Relaxed structures: PbSnSe2

A second layer was laid on a sheet of PbSnSe2, in different stackings. The atoms and the in-plane lattice relaxed, and the threefold axis kept the layers from sliding.

A sheet of PbSnSe2, two layers, parallel, Pb over Sn, relaxed in r2SCAN+rVV10:
8
Lattice="4.0488 0 0 -2.0244 3.5064 0 0 0 27.4003" pbc="T T F"
Pb 0 2.338 6.788
Se 0 0 8.377
Sn 2.024 1.169 10.831
Se 0 2.338 12.334
Pb 2.024 1.169 15.132
Se 0 2.338 16.734
Sn 0 0 19.09
Se 2.024 1.169 20.532

A sheet of PbSnSe2, two layers, parallel, Pb over Sn, relaxed in rVV10:
8
Lattice="4.1556 0 0 -2.0778 3.5989 0 0 0 27.4003" pbc="T T F"
Pb 0 2.399 6.816
Se 0 0 8.425
Sn 2.078 1.2 10.832
Se 0 2.399 12.355
Pb 2.078 1.2 15.079
Se 0 2.399 16.702
Sn 0 0 19.076
Se 2.078 1.2 20.532

A sheet of PbSnSe2, two layers, turned 180°, Pb over Se, relaxed in r2SCAN+rVV10:
8
Lattice="4.0448 0 0 -2.0224 3.5029 0 0 0 28.1003" pbc="T T F"
Pb 0 2.335 6.698
Se 0 0 8.269
Sn 2.022 1.168 10.832
Se 0 2.335 12.307
Pb 0 2.335 15.865
Se 2.022 1.168 17.445
Sn 0 0 19.88
Se 0 2.335 21.321

A sheet of PbSnSe2, two layers, turned 180°, Pb over Se, relaxed in rVV10:
8
Lattice="4.1663 0 0 -2.0832 3.6081 0 0 0 28.1003" pbc="T T F"
Pb 0 2.405 6.838
Se 0 0 8.42
Sn 2.083 1.203 10.882
Se 0 2.405 12.365
Pb 0 2.405 15.764
Se 2.083 1.203 17.354
Sn 0 0 19.773
Se 0 2.405 21.221

A sheet of PbSnSe2, two layers, turned 180°, Pb over Sn, relaxed in r2SCAN+rVV10:
8
Lattice="4.0574 0 0 -2.0287 3.5138 0 0 0 27.4003" pbc="T T F"
Pb 0 2.343 6.851
Se 0 0 8.441
Sn 2.029 1.171 10.87
Se 0 2.343 12.375
Pb 2.029 1.171 15.082
Se 0 0 16.673
Sn 0 2.343 19.043
Se 2.029 1.171 20.482

A sheet of PbSnSe2, two layers, turned 180°, Pb over Sn, relaxed in rVV10:
8
Lattice="4.1699 0 0 -2.085 3.6113 0 0 0 27.4003" pbc="T T F"
Pb 0 2.408 6.89
Se 0 0 8.491
Sn 2.085 1.204 10.88
Se 0 2.408 12.402
Pb 2.085 1.204 15.03
Se 0 0 16.635
Sn 0 2.408 19.018
Se 2.085 1.204 20.472

A sheet of PbSnSe2, two layers, turned 180°, Pb over a deeper Se, relaxed in r2SCAN+rVV10:
8
Lattice="4.0537 0 0 -2.0269 3.5106 0 0 0 27.4003" pbc="T T F"
Pb 0 2.34 6.857
Se 0 0 8.448
Sn 2.027 1.17 10.883
Se 0 2.34 12.383
Pb 0 0 15.079
Se 0 2.34 16.681
Sn 2.027 1.17 19.023
Se 0 0 20.464

A sheet of PbSnSe2, two layers, turned 180°, Pb over a deeper Se, relaxed in rVV10:
8
Lattice="4.1622 0 0 -2.0811 3.6046 0 0 0 27.4003" pbc="T T F"
Pb 0 2.403 6.879
Se 0 0 8.487
Sn 2.081 1.202 10.881
Se 0 2.403 12.4
Pb 0 0 15.026
Se 0 2.403 16.648
Sn 2.081 1.202 19.02
Se 0 0 20.476
